Relaxed structures: VCuGa2

One point defect at a time was put into VCuGa2: Ga-on-V antisite; Cu vacancy; V-on-Cu antisite. The perfect cell has 32 atoms. Its lattice was held, and the atoms relaxed.

VCuGa2 (P4/mmm), relaxed in AM05 (VASP):
{"group": "P4/mmm", "cell": {"a": 3.827, "c": 3.589}, "sites": [["Cu", "1c", 0.5, 0.5, 0], ["Ga", "2e", 0, 0.5, 0.5], ["V", "1a", 0, 0, 0]]}

VCuGa2 (P4/mmm), relaxed in r2SCAN+SOC (our DFT code):
{"group": "P4/mmm", "cell": {"a": 3.841, "c": 3.614}, "sites": [["Cu", "1c", 0.5, 0.5, 0], ["Ga", "2e", 0, 0.5, 0.5], ["V", "1a", 0, 0, 0]]}

A neutral Ga-on-V antisite in VCuGa2 (P4/mmm), 32-atom cell, relaxed in r2SCAN (our DFT code):
{"group": "I4/mmm", "cell": {"a": 7.683, "c": 14.458}, "sites": [["Cu", "8f", 0.25, 0.25, 0.25], ["Cu", "8h", 0.2465, 0.2465, 0], ["Ga", "2a", 0, 0, 0], ["Ga", "16n", 0, 0.2516, 0.3765], ["Ga", "16n", 0, 0.2524, 0.1284], ["V", "2b", 0, 0, 0.5], ["V", "4c", 0, 0.5, 0], ["V", "4d", 0, 0.5, 0.25], ["V", "4e", 0, 0, 0.2536]]}

A neutral Ga-on-V antisite in VCuGa2 (P4/mmm), 32-atom cell, relaxed in PBEsol (our DFT code):
{"group": "I4/mmm", "cell": {"a": 7.658, "c": 14.362}, "sites": [["Cu", "8f", 0.25, 0.25, 0.25], ["Cu", "8h", 0.2473, 0.2473, 0], ["Ga", "2a", 0, 0, 0], ["Ga", "16n", 0, 0.2514, 0.3763], ["Ga", "16n", 0, 0.2523, 0.1281], ["V", "2b", 0, 0, 0.5], ["V", "4c", 0, 0.5, 0], ["V", "4d", 0, 0.5, 0.25], ["V", "4e", 0, 0, 0.2535]]}

A neutral Ga-on-V antisite in VCuGa2 (P4/mmm), 32-atom cell, relaxed in r2SCAN+SOC (our DFT code):
{"group": "I4/mmm", "cell": {"a": 7.683, "c": 14.457}, "sites": [["Cu", "8f", 0.25, 0.25, 0.25], ["Cu", "8h", 0.2466, 0.2466, 0], ["Ga", "2a", 0, 0, 0], ["Ga", "16n", 0, 0.2516, 0.3765], ["Ga", "16n", 0, 0.2524, 0.1283], ["V", "2b", 0, 0, 0.5], ["V", "4c", 0, 0.5, 0], ["V", "4d", 0, 0.5, 0.25], ["V", "4e", 0, 0, 0.2535]]}

A neutral Cu vacancy in VCuGa2 (P4/mmm), 32-atom cell, relaxed in r2SCAN (our DFT code):
{"group": "I4/mmm", "cell": {"a": 7.683, "c": 14.458}, "sites": [["Cu", "2a", 0, 0, 0], ["Cu", "4c", 0, 0.5, 0], ["Cu", "4d", 0, 0.5, 0.25], ["Cu", "4e", 0, 0, 0.2511], ["Ga", "16n", 0, 0.2468, 0.3776], ["Ga", "16n", 0, 0.2505, 0.1256], ["V", "8f", 0.25, 0.25, 0.25], ["V", "8h", 0.2481, 0.2481, 0]]}

A neutral Cu vacancy in VCuGa2 (P4/mmm), 32-atom cell, relaxed in PBEsol (our DFT code):
{"group": "I4/mmm", "cell": {"a": 7.658, "c": 14.362}, "sites": [["Cu", "2a", 0, 0, 0], ["Cu", "4c", 0, 0.5, 0], ["Cu", "4d", 0, 0.5, 0.25], ["Cu", "4e", 0, 0, 0.2509], ["Ga", "16n", 0, 0.2465, 0.3777], ["Ga", "16n", 0, 0.2507, 0.1256], ["V", "8f", 0.25, 0.25, 0.25], ["V", "8h", 0.248, 0.248, 0]]}

A neutral Cu vacancy in VCuGa2 (P4/mmm), 32-atom cell, relaxed in r2SCAN+SOC (our DFT code):
{"group": "I4/mmm", "cell": {"a": 7.683, "c": 14.457}, "sites": [["Cu", "2a", 0, 0, 0], ["Cu", "4c", 0, 0.5, 0], ["Cu", "4d", 0, 0.5, 0.25], ["Cu", "4e", 0, 0, 0.2511], ["Ga", "16n", 0, 0.2468, 0.3776], ["Ga", "16n", 0, 0.2505, 0.1256], ["V", "8f", 0.25, 0.25, 0.25], ["V", "8h", 0.2481, 0.2481, 0]]}

A neutral V-on-Cu antisite in VCuGa2 (P4/mmm), 32-atom cell, relaxed in r2SCAN (our DFT code):
{"group": "I4/mmm", "cell": {"a": 7.683, "c": 14.458}, "sites": [["Cu", "2a", 0, 0, 0], ["Cu", "4c", 0, 0.5, 0], ["Cu", "4d", 0, 0.5, 0.25], ["Cu", "4e", 0, 0, 0.249], ["Ga", "16n", 0, 0.2489, 0.3729], ["Ga", "16n", 0, 0.2506, 0.1249], ["V", "2b", 0, 0, 0.5], ["V", "8f", 0.25, 0.25, 0.25], ["V", "8h", 0.2451, 0.2451, 0.5]]}

A neutral V-on-Cu antisite in VCuGa2 (P4/mmm), 32-atom cell, relaxed in PBEsol (our DFT code):
{"group": "I4/mmm", "cell": {"a": 7.658, "c": 14.362}, "sites": [["Cu", "2a", 0, 0, 0], ["Cu", "4c", 0, 0.5, 0], ["Cu", "4d", 0, 0.5, 0.25], ["Cu", "4e", 0, 0, 0.2486], ["Ga", "16n", 0, 0.2492, 0.3728], ["Ga", "16n", 0, 0.2506, 0.1244], ["V", "2b", 0, 0, 0.5], ["V", "8f", 0.25, 0.25, 0.25], ["V", "8h", 0.244, 0.244, 0.5]]}

A neutral V-on-Cu antisite in VCuGa2 (P4/mmm), 32-atom cell, relaxed in AM05 (VASP):
{"group": "I4/mmm", "cell": {"a": 7.655, "c": 14.357}, "sites": [["Cu", "2a", 0, 0, 0], ["Cu", "4c", 0, 0.5, 0], ["Cu", "4d", 0, 0.5, 0.25], ["Cu", "4e", 0, 0, 0.2486], ["Ga", "16n", 0, 0.2491, 0.3728], ["Ga", "16n", 0, 0.2506, 0.1244], ["V", "2b", 0, 0, 0.5], ["V", "8f", 0.25, 0.25, 0.25], ["V", "8h", 0.244, 0.244, 0.5]]}

A neutral V-on-Cu antisite in VCuGa2 (P4/mmm), 32-atom cell, relaxed in r2SCAN+SOC (our DFT code):
{"group": "I4/mmm", "cell": {"a": 7.683, "c": 14.457}, "sites": [["Cu", "2a", 0, 0, 0], ["Cu", "4c", 0, 0.5, 0], ["Cu", "4d", 0, 0.5, 0.25], ["Cu", "4e", 0, 0, 0.249], ["Ga", "16n", 0, 0.2489, 0.373], ["Ga", "16n", 0, 0.2506, 0.1249], ["V", "2b", 0, 0, 0.5], ["V", "8f", 0.25, 0.25, 0.25], ["V", "8h", 0.2452, 0.2452, 0.5]]}
